Relaxed structures: Se2S

In Se2S, one S atom in 18 was replaced by Sb, Te or I. All runs used one cell of 54 atoms, in which the atoms and the lattice relaxed.

Se2S (C2), relaxed in rVV10 (our DFT code):
{"group": "C2", "cell": {"a": 7.148, "b": 4.387, "c": 4.953, "beta": 91.2}, "sites": [["S", "2a", 0, 0.6948, 0], ["Se", "4c", 0.1204, 0.0141, 0.3265]]}

Se2S (C2), relaxed in HSE06+D3(BJ) (VASP):
{"group": "C2", "cell": {"a": 7.143, "b": 4.347, "c": 4.742, "beta": 90.67}, "sites": [["S", "2a", 0, 0.6994, 0], ["Se", "4c", 0.1168, 0.0119, 0.3255]]}

Sb substituting for S in Se2S (C2), 1 in 18, relaxed in r2SCAN+D3(BJ) (our DFT code):
54
Lattice="7.4481 0 -9.5865 -3.5632 -6.6984 -9.7161 -3.5632 6.6984 -9.7161" pbc="T T T"
Se -0.468 0.167 -25.805
S 0.268 -1.075 -24.182
Se 1.004 0.167 -22.559
Se 2.922 -2.163 -20.843
Se -0.956 0.095 -20.782
Se 3.058 2.311 -20.834
Sb -3.456 0.575 -19.389
S 3.856 -3.526 -19.323
S 0.003 -1.237 -19.277
S 3.811 0.918 -19.268
S 0.243 3.173 -19.326
Se -5.956 0.095 -17.996
Se 1.041 -4.388 -17.814
Se -2.677 -2.288 -17.76
Se 1.177 4.535 -17.806
Se 0.853 0.062 -17.693
Se -2.604 2.308 -17.65
Se -0.623 -4.479 -16.118
Se -4.415 -2.239 -16.104
Se -4.392 2.235 -16.073
Se -0.493 4.625 -16.128
Se 2.989 -2.212 -16.03
Se -0.81 0.003 -15.984
Se 3.02 2.284 -16.029
S 0.308 -5.807 -14.582
S 0.185 3.19 -14.567
S 3.831 -3.571 -14.466
S -3.533 -3.508 -14.495
S 0.075 -1.366 -14.46
S -3.656 0.892 -14.48
S 3.831 0.917 -14.466
Se 1.044 -4.463 -12.989
Se 1.066 4.459 -12.958
Se 4.673 -2.212 -12.903
Se -2.856 -2.073 -12.934
Se 0.923 0.003 -12.918
Se -2.726 2.22 -12.944
Se 4.642 2.284 -12.903
Se -0.745 -4.39 -11.412
Se -0.672 4.41 -11.302
Se 3.001 -2.198 -11.203
Se -0.735 0.003 -11.218
Se 6.809 0.062 -11.24
Se 2.964 2.247 -11.221
S -3.352 5.461 -9.785
S 0.107 -1.368 -9.673
S 3.852 0.918 -9.665
S 0.107 3.088 -9.673
Se -2.787 -2.198 -8.143
Se 0.949 0.003 -8.128
Se -2.749 2.247 -8.125
Se -0.708 0.003 -6.428
S 0.139 -1.366 -4.885
Se 1.024 0.003 -3.362

Sb substituting for S in Se2S (C2), 1 in 18, relaxed in rVV10 (our DFT code):
54
Lattice="7.3198 0 -9.9034 -3.4224 -6.5782 -9.9756 -3.4224 6.5782 -9.9756" pbc="T T T"
Se -0.428 0.142 -26.497
S 0.396 -1.165 -24.879
Se 1.22 0.142 -23.261
Se 2.958 -2.068 -21.512
Se 3.048 2.262 -21.473
Se -0.735 0.069 -21.384
S 3.863 -3.491 -19.921
Sb -3.264 0.561 -19.927
S 3.85 0.85 -19.855
S 0.351 3.087 -19.861
S 0.232 -1.297 -19.824
Se -5.793 0.069 -18.471
Se 1.166 -4.316 -18.309
Se -2.435 -2.236 -18.272
Se 1.256 4.51 -18.271
Se 1.085 0.077 -18.209
Se -2.364 2.317 -18.158
Se -0.574 -4.366 -16.569
Se -4.243 -2.157 -16.58
Se 2.968 -2.153 -16.518
Se -0.661 0.044 -16.479
Se -4.218 2.235 -16.543
Se 2.985 2.265 -16.511
Se -0.475 4.565 -16.547
S 0.329 -5.73 -14.961
S 0.266 3.102 -14.953
S 3.818 -3.561 -14.903
S -3.371 -3.476 -14.926
S 0.201 -1.37 -14.889
S -3.435 0.848 -14.918
S 3.818 0.857 -14.903
Se 1.112 -4.343 -13.335
Se 4.668 -2.153 -13.288
Se -2.631 -2.013 -13.331
Se 1.048 0.031 -13.286
Se -2.532 2.213 -13.31
Se 4.652 2.265 -13.296
Se 1.137 4.421 -13.299
Se -0.742 -4.261 -11.72
Se -0.687 0.028 -11.555
Se 6.552 0.077 -11.597
Se 2.917 2.238 -11.559
Se -0.671 4.342 -11.607
Se 2.939 -2.14 -11.535
S -3.337 5.281 -10.055
S 0.158 -1.383 -9.952
S 3.787 0.85 -9.952
S 0.158 2.976 -9.952
Se -2.622 -2.14 -8.368
Se 1.004 0.028 -8.348
Se -2.601 2.238 -8.344
Se -0.731 0.031 -6.617
S 0.116 -1.37 -5.014
Se 0.977 0.044 -3.425

Sb substituting for S in Se2S (C2), 1 in 18, relaxed in HSE06+D3(BJ) (VASP):
54
Lattice="7.2388 0 -9.4574 -3.4465 -6.4945 -9.5723 -3.4465 6.4945 -9.5723" pbc="T T T"
Se -0.466 0.146 -25.425
S 0.288 -1.116 -23.835
Se 1.043 0.146 -22.245
Se 2.858 -2.085 -20.556
Se -0.866 0.104 -20.515
Se 2.969 2.243 -20.543
S 3.777 -3.446 -19.055
Sb -3.331 0.55 -19.106
S 0.064 -1.238 -19.016
S 3.732 0.859 -18.998
S 0.246 3.048 -19.043
Se -5.796 0.104 -17.698
Se 1.054 -4.251 -17.555
Se -2.548 -2.204 -17.506
Se 0.901 0.069 -17.453
Se 1.165 4.41 -17.541
Se -2.472 2.277 -17.398
Se -0.61 -4.332 -15.878
Se -4.284 -2.144 -15.877
Se -0.497 4.496 -15.877
Se 2.903 -2.136 -15.808
Se -0.769 0.031 -15.776
Se -4.262 2.204 -15.846
Se 2.925 2.226 -15.805
S 0.312 -5.647 -14.356
S 3.735 -3.494 -14.263
S -3.417 -3.427 -14.297
S 0.099 -1.343 -14.269
S -3.528 0.847 -14.285
S 3.735 0.863 -14.263
S 0.201 3.067 -14.344
Se 1.046 -4.29 -12.795
Se -2.719 -1.999 -12.764
Se -2.606 2.163 -12.762
Se 1.068 4.35 -12.763
Se 4.566 -2.136 -12.718
Se 0.939 0.015 -12.74
Se 4.544 2.226 -12.721
Se -0.744 -4.218 -11.243
Se -0.72 0.014 -11.062
Se 6.568 0.069 -11.072
Se 2.865 2.193 -11.062
Se -0.668 4.291 -11.135
Se 2.89 -2.121 -11.045
S -3.28 5.257 -9.624
S 0.115 -1.355 -9.534
S 3.738 0.859 -9.528
S 0.115 2.969 -9.534
Se -2.659 -2.121 -8.023
Se 0.95 0.014 -8.006
Se -2.634 2.193 -8.006
Se -0.708 0.015 -6.328
S 0.131 -1.343 -4.799
Se 0.999 0.031 -3.292

Te substituting for S in Se2S (C2), 1 in 18, relaxed in r2SCAN+D3(BJ) (our DFT code):
54
Lattice="7.5575 0 -9.6101 -3.5183 -6.7567 -9.6718 -3.5183 6.7567 -9.6718" pbc="T T T"
Se -0.419 -0.013 -25.677
S 0.434 -1.367 -24.128
Se 1.287 -0.013 -22.579
Se -0.453 0.081 -20.928
Se 3.198 -2.226 -20.833
Se 3.218 2.264 -20.81
S 0.271 -1.293 -19.322
Te -3.345 0.718 -19.323
S 4.043 0.901 -19.254
S 0.293 3.176 -19.294
Se 1.168 -4.492 -17.774
Se 1.189 4.531 -17.751
Se -2.544 -2.234 -17.73
Se 1.115 0.025 -17.734
Se -6.236 0.081 -17.718
Se -2.534 2.41 -17.585
Se -0.539 -4.452 -16.117
Se -4.261 -2.206 -16.071
Se -0.574 0.065 -16.053
Se -0.477 4.636 -16.063
Se 3.143 -2.251 -16.035
Se 3.14 2.249 -16.023
Se -4.271 2.318 -15.974
S 0.244 -5.8 -14.535
S 3.952 -3.601 -14.456
S -3.424 -3.526 -14.481
S 0.207 -1.323 -14.489
S 3.952 0.89 -14.456
S 0.253 3.231 -14.493
S -3.415 0.957 -14.439
Se 1.1 -4.439 -13
Se 4.762 -2.251 -12.877
Se -2.694 -2.12 -12.911
Se 1.039 0.025 -12.915
Se 4.765 2.249 -12.89
Se -2.632 2.304 -12.857
Se 1.09 4.551 -12.904
Se -0.637 -4.347 -11.39
Se 3.05 -2.226 -11.217
Se -0.632 0.044 -11.221
Se 6.79 0.025 -11.179
Se 3.064 2.262 -11.23
Se -0.628 4.523 -11.244
S -3.464 -3.581 -9.681
S 0.174 -1.326 -9.651
S 3.862 0.901 -9.659
S 0.174 3.175 -9.651
S -3.442 5.464 -9.652
Se -2.703 -2.226 -8.085
Se 0.979 0.044 -8.081
Se -2.717 2.262 -8.072
Se -0.692 0.025 -6.387
S 0.141 -1.323 -4.814
Se 0.922 0.065 -3.249

Te substituting for S in Se2S (C2), 1 in 18, relaxed in rVV10 (our DFT code):
54
Lattice="7.396 0 -9.9409 -3.3737 -6.601 -9.9501 -3.3737 6.601 -9.9501" pbc="T T T"
Se -0.325 0.044 -26.465
S 0.541 -1.354 -24.867
Se 1.406 0.044 -23.27
Se 3.169 -2.117 -21.518
Se -0.38 0.086 -21.541
Se 3.188 2.249 -21.494
S 0.41 -1.316 -19.896
Te -3.158 0.628 -19.897
S 4.015 0.847 -19.879
S 0.414 3.076 -19.871
Se 1.266 -4.352 -18.291
Se -2.329 -2.199 -18.255
Se -5.935 0.086 -18.253
Se 1.244 0.059 -18.264
Se 1.286 4.484 -18.267
Se -2.302 2.363 -18.122
Se -0.494 -4.353 -16.571
Se -4.119 -2.143 -16.554
Se 3.089 -2.152 -16.546
Se -0.505 0.068 -16.533
Se 3.088 2.247 -16.537
Se -4.114 2.287 -16.485
Se -0.445 4.542 -16.53
S 0.322 -5.727 -14.942
S -3.277 -3.501 -14.916
S 3.914 -3.546 -14.917
S 0.309 -1.349 -14.921
S 3.914 0.848 -14.917
S -3.263 0.874 -14.902
S 0.336 3.1 -14.928
Se 1.172 -4.314 -13.36
Se 4.739 -2.152 -13.289
Se -2.496 -2.059 -13.314
Se 1.137 0.048 -13.3
Se -2.448 2.248 -13.273
Se 4.741 2.247 -13.298
Se 1.177 4.458 -13.291
Se -0.64 -4.239 -11.722
Se 2.983 -2.143 -11.564
Se -0.606 0.054 -11.567
Se 6.584 0.059 -11.57
Se 2.991 2.244 -11.576
Se -0.612 4.402 -11.589
S -3.356 -3.525 -9.973
S 3.814 0.847 -9.956
S 0.216 -1.352 -9.947
S 0.216 3.019 -9.947
S -3.351 5.285 -9.948
Se -2.551 -2.143 -8.33
Se 1.039 0.054 -8.327
Se -2.559 2.244 -8.318
Se -0.705 0.048 -6.594
S 0.124 -1.349 -4.973
Se 0.938 0.068 -3.361

Te substituting for S in Se2S (C2), 1 in 18, relaxed in HSE06+D3(BJ) (VASP):
54
Lattice="7.3416 0 -9.482 -3.4151 -6.5368 -9.5408 -3.4151 6.5368 -9.5408" pbc="T T T"
Se -0.425 0.015 -25.332
S 0.426 -1.335 -23.803
Se 1.278 0.015 -22.274
Se 3.088 -2.134 -20.558
Se -0.463 0.098 -20.645
Se 3.113 2.211 -20.542
S 0.269 -1.271 -19.063
Te -3.245 0.651 -19.062
S 3.926 0.848 -19.003
S 0.296 3.048 -19.03
Se 1.155 -4.326 -17.523
Se -2.445 -2.163 -17.489
Se 1.109 0.044 -17.495
Se -6.027 0.098 -17.479
Se 1.179 4.402 -17.507
Se -2.421 2.344 -17.359
Se -0.547 -4.306 -15.883
Se -4.162 -2.127 -15.855
Se 3.035 -2.156 -15.821
Se -0.577 0.075 -15.834
Se 3.032 2.198 -15.81
Se -4.16 2.263 -15.775
Se -0.484 4.493 -15.836
S 0.245 -5.642 -14.319
S 3.841 -3.503 -14.262
S -3.331 -3.447 -14.288
S 0.211 -1.311 -14.295
S 3.841 0.842 -14.262
S -3.319 0.895 -14.264
S 0.256 3.09 -14.295
Se 1.086 -4.274 -12.808
Se 4.647 -2.156 -12.703
Se -2.59 -2.044 -12.747
Se 1.036 0.034 -12.742
Se -2.527 2.231 -12.701
Se 4.651 2.198 -12.714
Se 1.088 4.41 -12.728
Se -0.653 -4.193 -11.224
Se 2.941 -2.138 -11.062
Se -0.635 0.046 -11.069
Se 2.955 2.203 -11.072
Se -0.63 4.374 -11.094
Se 6.574 0.044 -11.029
S -3.37 -3.488 -9.553
S 0.17 -1.321 -9.521
S 3.757 0.848 -9.522
S 0.17 3.031 -9.521
S -3.343 5.265 -9.521
Se -2.6 -2.138 -7.981
Se 0.976 0.046 -7.973
Se -2.614 2.203 -7.971
Se -0.695 0.034 -6.301
S 0.13 -1.311 -4.747
Se 0.918 0.074 -3.208

I substituting for S in Se2S (C2), 1 in 18, relaxed in r2SCAN+D3(BJ) (our DFT code):
54
Lattice="7.5639 0 -9.6543 -3.3747 -6.9122 -9.6093 -3.3747 6.9122 -9.6093" pbc="T T T"
Se -0.186 -0.066 -25.582
S 0.679 -1.446 -24.061
Se 1.543 -0.066 -22.54
Se -0.179 0.028 -20.911
Se 3.406 -2.297 -20.798
Se 3.375 2.278 -20.791
S 0.511 -1.344 -19.292
S 0.42 3.29 -19.272
I -3.103 0.581 -19.234
Se 1.357 -4.634 -17.721
Se -2.303 -2.406 -17.679
Se 1.303 0.015 -17.713
Se 1.326 4.616 -17.714
Se -6.028 0.028 -17.556
Se -2.348 2.706 -17.457
Se -0.355 -4.563 -16.072
Se -0.428 0.1 -16.082
Se -3.981 -2.331 -15.994
Se 3.25 -2.304 -16.019
Se 3.25 2.272 -16.014
Se -0.349 4.759 -16.03
Se -4.014 2.457 -15.909
S 0.366 -5.906 -14.455
S 4.053 -3.666 -14.451
S 0.286 -1.288 -14.49
S 4.053 0.903 -14.451
S 0.332 3.29 -14.485
S -3.164 -3.622 -14.372
S -3.197 1.006 -14.403
Se 1.182 -4.455 -12.949
Se 4.857 -2.304 -12.884
Se 1.125 0.055 -12.911
Se 4.857 2.272 -12.889
Se 1.15 4.581 -12.864
Se -2.483 -2.153 -12.827
Se -2.476 2.349 -12.786
Se -0.484 -4.206 -11.401
Se 3.122 -2.222 -11.257
Se 6.804 0.015 -11.19
Se -0.525 0.078 -11.196
Se 3.147 2.288 -11.241
Se -0.528 4.506 -11.179
S 3.908 0.91 -9.666
S -3.252 -3.622 -9.586
S 0.271 -1.312 -9.624
S -3.365 0.91 -9.582
S 0.271 3.112 -9.624
S -3.343 5.568 -9.566
Se 1.068 0.078 -8.053
Se -2.579 -2.222 -7.992
Se -2.604 2.288 -8.008
Se -0.582 0.055 -6.338
S 0.257 -1.288 -4.759
Se 0.971 0.1 -3.167

I substituting for S in Se2S (C2), 1 in 18, relaxed in rVV10 (our DFT code) (doubtful: it relaxed to a cell whose proportions differ from the given one's by over 8%):
54
Lattice="7.3718 0 -10.0362 -3.3102 -6.6228 -10.0061 -3.3102 6.6228 -10.0061" pbc="T T T"
Se -0.251 0.003 -26.629
S 0.626 -1.403 -25.04
Se 1.503 0.003 -23.451
Se -0.246 0.046 -21.733
Se 3.219 -2.151 -21.635
Se 3.25 2.235 -21.647
S 0.517 -1.338 -20.061
I -3.06 0.683 -20.022
S 0.451 3.093 -20.034
S 4.045 5.285 -20.014
Se 1.313 -4.388 -18.428
Se -2.238 -2.253 -18.399
Se 1.317 0.054 -18.418
Se 1.344 4.472 -18.44
Se -5.873 0.046 -18.311
Se -2.148 2.613 -18.076
Se -0.451 -4.362 -16.718
Se -3.986 -2.176 -16.653
Se 3.125 -2.168 -16.67
Se -0.435 0.086 -16.686
Se 3.123 2.233 -16.667
Se -0.404 4.526 -16.65
Se -3.955 2.358 -16.549
S 0.337 -5.737 -15.061
S 0.339 -1.332 -15.061
S 3.936 -3.56 -15.034
S -3.197 -3.542 -15.001
S 3.936 0.841 -15.034
S -3.146 0.885 -14.977
S 0.387 3.081 -15.038
Se 1.145 -4.265 -13.489
Se 4.748 -2.168 -13.398
Se -2.405 -2.097 -13.388
Se 1.167 0.047 -13.415
Se 4.75 2.233 -13.401
Se 1.176 4.446 -13.385
Se -2.359 2.261 -13.32
Se -0.661 -4.01 -11.962
Se 2.981 -2.132 -11.684
Se -0.559 0.051 -11.651
Se 6.556 0.054 -11.651
Se 2.996 2.235 -11.679
Se -0.571 4.369 -11.64
S -3.26 -3.529 -10.004
S 0.25 -1.359 -10.016
S -3.301 0.839 -9.988
S 3.802 0.839 -10.044
S 0.25 2.963 -10.016
Se 1.06 0.051 -8.381
Se -2.495 2.235 -8.354
Se -2.48 -2.132 -8.349
Se -0.666 0.047 -6.618
S 0.162 -1.332 -4.971
Se 0.936 0.086 -3.347

I substituting for S in Se2S (C2), 1 in 18, relaxed in HSE06+D3(BJ) (VASP):
54
Lattice="7.3458 0 -9.5041 -3.3042 -6.667 -9.4809 -3.3042 6.667 -9.4809" pbc="T T T"
Se -0.249 -0.017 -25.222
S 0.615 -1.393 -23.722
Se 1.478 -0.017 -22.221
Se -0.236 0.051 -20.604
Se 3.245 -2.182 -20.51
Se 3.244 2.227 -20.51
S 0.473 -1.318 -19.016
I -3.058 0.555 -18.969
S 0.405 3.148 -18.988
Se 1.29 -4.44 -17.452
Se 1.26 0.041 -17.459
Se 1.289 4.485 -17.452
Se -2.26 -2.327 -17.439
Se -5.881 0.051 -17.335
Se -2.271 2.608 -17.244
Se -0.416 -4.404 -15.816
Se -3.94 -2.236 -15.782
Se 3.117 -2.195 -15.786
Se -0.466 0.098 -15.846
Se 3.119 2.226 -15.785
Se -0.386 4.592 -15.788
Se -3.961 2.373 -15.711
S 0.27 -1.285 -14.284
S 0.322 3.134 -14.274
S 0.345 -5.735 -14.225
S 3.919 -3.555 -14.241
S -3.135 -3.533 -14.184
S -3.157 0.932 -14.233
S 3.919 0.861 -14.241
Se 1.148 -4.294 -12.747
Se 4.721 -2.195 -12.695
Se -2.426 -2.075 -12.67
Se 1.101 0.055 -12.727
Se 4.718 2.226 -12.697
Se 1.128 4.431 -12.676
Se -2.397 2.263 -12.642
Se -0.542 -4.059 -11.214
Se 2.999 -2.134 -11.075
Se 3.014 2.226 -11.063
Se 6.577 0.041 -11.023
Se -0.555 0.069 -11.038
Se -0.553 4.34 -11.019
S -3.217 -3.519 -9.47
S 0.246 -1.313 -9.489
S -3.299 0.858 -9.467
S 3.79 0.858 -9.511
S 0.246 2.948 -9.489
S -3.286 5.349 -9.442
Se -2.507 -2.134 -7.902
Se 1.047 0.069 -7.939
Se -2.522 2.226 -7.914
Se -0.609 0.055 -6.25
S 0.221 -1.285 -4.693
Se 0.958 0.098 -3.131
